Relaxed structures: In2GaAs3

In In2GaAs3, every Ga atom was replaced by B or Al. Each began in the structure of In2GaAs3, and the atoms and the lattice relaxed within its symmetry.

In2BAs3 (Imm2), relaxed in PBEsol (VASP):
{"group": "Imm2", "cell": {"a": 3.915, "b": 11.913, "c": 5.789}, "sites": [["As", "2b", 0, 0.5, 0.6825], ["As", "4d", 0, 0.144, 0.791], ["B", "2a", 0, 0, 0.9905], ["In", "4d", 0, 0.3403, 0.9976]]}

In2AlAs3 (Imm2), held on the lattice of In2GaAs3, relaxed in PBEsol (VASP):
{"group": "Imm2", "cell": {"a": 4.199, "b": 12.61, "c": 5.958}, "sites": [["Al", "2a", 0, 0, 0.9999], ["As", "2b", 0, 0.5, 0.7249], ["As", "4d", 0, 0.1593, 0.763], ["In", "4d", 0, 0.3358, 0.9996]]}
